Relaxed structures from a DFT study of In2O3 (Ia-3) with Zr on 6.25% of the In sites (1.9×10²¹ cm⁻³); periodic array of neutral dopants, site beside 6 O, at the undoped r2SCAN lattice

They can include metastable forms, forms that only their symmetry keeps from distorting, and reference structures, such as a clean host or a free molecule. Many lattices were held, and may come from another functional.

A doped cell (In15ZrO24), relaxed in r2SCAN on the undoped crystal's lattice:
{"group": "C2", "cell": {"a": 14.364, "b": 10.157, "c": 10.157, "beta": 135.0}, "sites": [["In", "2a", 0, 0.4675, 0], ["In", "2b", 0, 0.0329, 0.5], ["In", "2b", 0, 0.5325, 0.5], ["In", "4c", 0.0318, 0.7481, 0.2833], ["In", "4c", 0.0323, 0.251, 0.7819], ["In", "4c", 0.2479, 0.4995, 0.9659], ["In", "4c", 0.2492, 0.2487, 0.7507], ["In", "4c", 0.2495, 0.001, 0.5326], ["In", "4c", 0.2496, 0.7509, 0.7481], ["O", "4c", 0.105, 0.1159, 0.0145], ["O", "4c", 0.1087, 0.8818, 0.5097], ["O", "4c", 0.1094, 0.6209, 0.2049], ["O", "4c", 0.111, 0.3816, 0.7063], ["O", "4c", 0.1162, 0.8487, 0.9765], ["O", "4c", 0.1186, 0.1551, 0.4793], ["O", "4c", 0.1193, 0.3471, 0.261], ["O", "4c", 0.1208, 0.6544, 0.7607], ["O", "4c", 0.1476, 0.8968, 0.2731], ["O", "4c", 0.1537, 0.1096, 0.7884], ["O", "4c", 0.1538, 0.3882, 0.0228], ["O", "4c", 0.1539, 0.6088, 0.5222], ["Zr", "2a", 0, 0.9668, 0]]}

A doped cell (In15ZrO24), relaxed in r2SCAN on the undoped crystal's lattice:
{"group": "R-3", "cell": {"a": 14.364, "c": 8.796}, "sites": [["In", "9e", 0, 0.5, 0], ["In", "18f", 0.012, 0.7715, 0.0217], ["In", "18f", 0.0719, 0.1776, 0.6433], ["O", "18f", 0.0004, 0.2711, 0.7378], ["O", "18f", 0.0108, 0.483, 0.7526], ["O", "18f", 0.0636, 0.1649, 0.3918], ["O", "18f", 0.0694, 0.9215, 0.8818], ["Zr", "3a", 0, 0, 0]]}
